Tetragonal RbAuS2 from first principles

The starting structure is a calculated one, made by putting other elements into a structure from the Materials Project or the Crystallography Open Database and relaxing it with the learned potential PET-OMat.

Our DFT code relaxed the cell in HSE06, with our DFT code's soft PAW datasets, plane waves to 420 eV, Gaussian smearing of 0.02 eV. A copy was also relaxed with r2SCAN (our DFT code), r2SCAN+SOC (our DFT code) and the machine-learned potential PET-OMat-S.

Computing times, on virtual CPUs of a shared AMD EPYC server
Method | k-points | One run
HSE06 (our DFT code) | 4×4×8 | 43 s on 4 CPUs
HSE06 (VASP) | 2×2×4 | not given
r2SCAN (our DFT code) | 4×4×8 | 31 s on 1 CPU
mTASK (VASP) | 4×4×8 | not given
r2SCAN+SOC (our DFT code) | 4×4×8 | 73 s on 1 CPU
HSE12s (VASP) | 2×2×4 | not given
PET-OMat-S | n/a | under 1 s on 1 CPU
One run is the wall time to compute the 8-atom cell from scratch, at fixed geometry with those k-points, plus any analysis of its bands, orbitals and charges, which differs between methods. Semilocal runs correct the energies, forces and stresses of HSE06 (VASP) and HSE12s (VASP) for a coarse k-mesh, and a single run's time leaves them out.

The formation energy's elemental references include the S8 molecule.

The crystal is tetragonal (P4/mbm). Its primitive cell in POSCAR format:
RbAuS2
1.0
7.8763 0 0
0 7.8763 0
0 0 3.5386
S Rb Au
4 2 2
Direct
0.14 0.64 0.5
0.86 0.36 0.5
0.36 0.14 0.5
0.64 0.86 0.5
0 0 0
0.5 0.5 0
0 0.5 0
0.5 0 0

Property | Method and value
Band gap (eV) | HSE06 gives 2.20, r2SCAN gives 1.38, r2SCAN+SOC gives 1.39
Formation energy (eV/atom) | HSE06 gives −0.617, r2SCAN gives −0.728, r2SCAN+SOC gives −0.742, PET-OMat-S gives −0.598
Volume per atom (Å³) | HSE06 gives 27.44, r2SCAN gives 26.82, r2SCAN+SOC gives 26.78, PET-OMat-S gives 27.99
Bulk modulus (GPa) | PET-OMat-S gives 24
Harmonic-mean electron mass (m_e) | r2SCAN gives 0.661
Shear modulus (GPa) | PET-OMat-S gives 11
Debye temperature from elasticity (K) | PET-OMat-S gives 157

In HSE06 the gap is indirect; the valence edge is mainly S p and Au d.

At 0 K, PBEsol in our DFT code finds no imaginary vibration at the zone centre.